Computed properties of Pd2Sn4Sb (R-3m)

The starting structure is a calculated one from the Alexandria database (agm006035829).

Our DFT code relaxed the cell in r2SCAN, with our DFT code's soft PAW datasets, plane waves to 500 eV, Gaussian smearing of 0.1 eV. A copy was also relaxed with PBEsol (our DFT code) and the machine-learned potential SevenNet-0.

Computing times, on virtual CPUs of a shared AMD EPYC server
Method | k-points | One run
r2SCAN (our DFT code) | 10×10×10 | 2 min on 1 CPU
r2SCAN (VASP) | 10×10×10 | not given
PBEsol (our DFT code) | 10×10×10 | 77 s on 1 CPU
r2SCAN+SOC (our DFT code) | 10×10×10 | 3.2 min on 4 CPUs
OFR2 (VASP) | 10×10×10 | not given
HSE06 (our DFT code) | 10×10×10 | 2.7 min on 16 CPUs
SevenNet-0 | n/a | under 1 s on 1 CPU
PBEsol+DMFT (w2dynamics) | 8×8×8 | not given
One run is the wall time to compute the 7-atom cell from scratch, at fixed geometry with those k-points, plus any analysis of its bands, orbitals and charges, which differs between methods. DMFT's k-points and times are for primitive cells, which can have fewer atoms, and one run covers its bands and all the iterations of its loop.

The density of states is a broadened average over interpolated bands, and can be 20% or more from the value at the Fermi level itself. The k-mesh alone can make changes of about 3% in the density of states, so its trend here is hardly resolved.

The crystal is trigonal (R-3m). Its primitive cell in extended XYZ format, in Å:
7
Lattice="-2.264 3.9214 0 2.264 3.9214 0 2.264 -1.3071 -9.5154" pbc="T T T"
Pd 0 2.614 -6.573
Pd 2.264 3.921 -2.942
Sn 0 2.614 -3.813
Sn 2.264 3.921 -5.703
Sn 2.264 1.307 -7.75
Sn 0 5.229 -1.766
Sb 0 0 0

Property | Method and value
Formation energy (eV/atom) | r2SCAN gives −0.221, PBEsol gives −0.306, SevenNet-0 gives −0.330
Volume per atom (Å³) | r2SCAN gives 24.14, PBEsol gives 23.66, SevenNet-0 gives 24.61
Bulk modulus (GPa) | PBEsol gives 81, SevenNet-0 gives 56
Density of states at E_F (states/eV per atom) | r2SCAN gives 0.49, PBEsol gives 0.50
Shear modulus (GPa) | PBEsol gives 18, SevenNet-0 gives 12
Debye temperature from elasticity (K) | PBEsol gives 176, SevenNet-0 gives 146
Highest phonon at Γ (cm⁻¹) | PBEsol gives 154, SevenNet-0 gives 114

It has no band gap in r2SCAN. It has none in HSE06 either. Dynamical mean-field theory (PBEsol+DMFT in w2dynamics; U = 5.1 eV and J = 0.7 eV on Pd d; a static U of 2 eV on Sb p) describes the paramagnet at 600 K. Such results depend on U and J, and some true Mott insulators stay metals. The paramagnet is a Fermi liquid. It has a mass enhancement of 1.0 and no large unscreened d moment.

At 0 K, PBEsol finds no imaginary vibration at the zone centre.